Relaxed structures: Y2PtAl

In Y2PtAl, a fraction x of the Al atoms was replaced by Ga. Every composition used one cell of 12 atoms with 3 of these sites, and the atoms and the lattice relaxed.

Y2PtAl (Amm2), relaxed in r2SCAN:
{"group": "Amm2", "cell": {"a": 4.34, "b": 3.926, "c": 11.006}, "sites": [["Al", "2b", 0.5, 0, 0.4215], ["Pt", "2a", 0, 0, 0.2825], ["Y", "2a", 0, 0, 0.9991], ["Y", "2b", 0.5, 0, 0.7099]]}

Y2PtAl (Amm2), relaxed in PBEsol:
{"group": "Amm2", "cell": {"a": 4.313, "b": 3.844, "c": 10.922}, "sites": [["Al", "2b", 0.5, 0, 0.422], ["Pt", "2a", 0, 0, 0.281], ["Y", "2a", 0, 0, 0.0011], ["Y", "2b", 0.5, 0, 0.7089]]}

Y2PtAl (started in Amm2), relaxed in HSE06:
{"group": "C2", "cell": {"a": 3.822, "b": 11.079, "c": 4.439, "beta": 90.01}, "sites": [["Al", "2b", 0, 0.4213, 0.5], ["Pt", "2a", 0, 0.2873, 0], ["Y", "2a", 0, 0.9956, 0], ["Y", "2b", 0, 0.7088, 0.5]]}

Y2PtAl (started in Amm2), relaxed in HSE03:
{"group": "C2", "cell": {"a": 3.851, "b": 11.053, "c": 4.418, "beta": 90.03}, "sites": [["Al", "2b", 0, 0.4214, 0.5], ["Pt", "2a", 0, 0.2863, 0], ["Y", "2a", 0, 0.9964, 0], ["Y", "2b", 0, 0.7089, 0.5]]}

Y6Pt3Al2Ga (C2), relaxed in PBEsol:
{"group": "C2", "cell": {"a": 9.475, "b": 10.879, "c": 5.767, "beta": 115.07}, "sites": [["Al", "4c", 0.1541, 0.0897, 0.8005], ["Ga", "2b", 0, 0.5936, 0.5], ["Pt", "2a", 0, 0.9506, 0], ["Pt", "4c", 0.1662, 0.4453, 0.3235], ["Y", "2a", 0, 0.6582, 0], ["Y", "2b", 0, 0.8689, 0.5], ["Y", "4c", 0.1689, 0.1689, 0.3158], ["Y", "4c", 0.1706, 0.38, 0.8269]]}

Y6Pt3Al2Ga (C2), relaxed in HSE06:
{"group": "C2", "cell": {"a": 9.633, "b": 11.043, "c": 5.834, "beta": 115.84}, "sites": [["Al", "4c", 0.1517, 0.0888, 0.7974], ["Ga", "2b", 0, 0.5931, 0.5], ["Pt", "2a", 0, 0.9558, 0], ["Pt", "4c", 0.1683, 0.448, 0.3267], ["Y", "2a", 0, 0.6557, 0], ["Y", "2b", 0, 0.8693, 0.5], ["Y", "4c", 0.1698, 0.3805, 0.8298], ["Y", "4c", 0.1701, 0.1652, 0.3181]]}

Y6Pt3Al2Ga (C2), relaxed in HSE03:
{"group": "C2", "cell": {"a": 9.626, "b": 11.027, "c": 5.839, "beta": 115.57}, "sites": [["Al", "4c", 0.1533, 0.0889, 0.8008], ["Ga", "2b", 0, 0.5933, 0.5], ["Pt", "2a", 0, 0.9551, 0], ["Pt", "4c", 0.1682, 0.4477, 0.3264], ["Y", "2a", 0, 0.6563, 0], ["Y", "2b", 0, 0.8697, 0.5], ["Y", "4c", 0.1695, 0.3802, 0.8294], ["Y", "4c", 0.1698, 0.1655, 0.3189]]}

Y6Pt3AlGa2 (C2), relaxed in PBEsol:
{"group": "C2", "cell": {"a": 9.498, "b": 10.818, "c": 5.766, "beta": 115.55}, "sites": [["Al", "2a", 0, 0.2565, 0], ["Ga", "4c", 0.1739, 0.762, 0.3506], ["Pt", "2b", 0, 0.6094, 0.5], ["Pt", "4c", 0.1653, 0.1136, 0.8385], ["Y", "2a", 0, 0.5481, 0], ["Y", "2b", 0, 0.3327, 0.5], ["Y", "4c", 0.1635, 0.8287, 0.84], ["Y", "4c", 0.1678, 0.0418, 0.3389]]}

Y6Pt3AlGa2 (C2), relaxed in HSE06:
{"group": "C2", "cell": {"a": 9.646, "b": 11.01, "c": 5.828, "beta": 116.41}, "sites": [["Al", "2a", 0, 0.2553, 0], ["Ga", "4c", 0.1741, 0.7612, 0.3503], ["Pt", "2b", 0, 0.6105, 0.5], ["Pt", "4c", 0.1643, 0.1177, 0.8371], ["Y", "2a", 0, 0.548, 0], ["Y", "2b", 0, 0.3297, 0.5], ["Y", "4c", 0.1631, 0.8267, 0.8381], ["Y", "4c", 0.1687, 0.0422, 0.3371]]}

Y2PtGa (Amm2), relaxed in r2SCAN:
{"group": "Amm2", "cell": {"a": 4.395, "b": 3.807, "c": 10.915}, "sites": [["Ga", "2b", 0.5, 0, 0.4297], ["Pt", "2a", 0, 0, 0.2764], ["Y", "2a", 0, 0, 0.9943], ["Y", "2b", 0.5, 0, 0.7126]]}

Y2PtGa (started in Amm2), relaxed in PBEsol:
{"group": "C2", "cell": {"a": 3.76, "b": 10.78, "c": 4.362, "beta": 90.01}, "sites": [["Ga", "2b", 0, 0.5708, 0.5], ["Pt", "2a", 0, 0.7231, 0], ["Y", "2a", 0, 0.0045, 0], ["Y", "2b", 0, 0.2886, 0.5]]}

Y2PtGa (started in Amm2), relaxed in HSE06:
{"group": "C2", "cell": {"a": 3.747, "b": 10.995, "c": 4.447, "beta": 90.03}, "sites": [["Ga", "2b", 0, 0.5718, 0.5], ["Pt", "2a", 0, 0.7205, 0], ["Y", "2a", 0, 0.006, 0], ["Y", "2b", 0, 0.2887, 0.5]]}
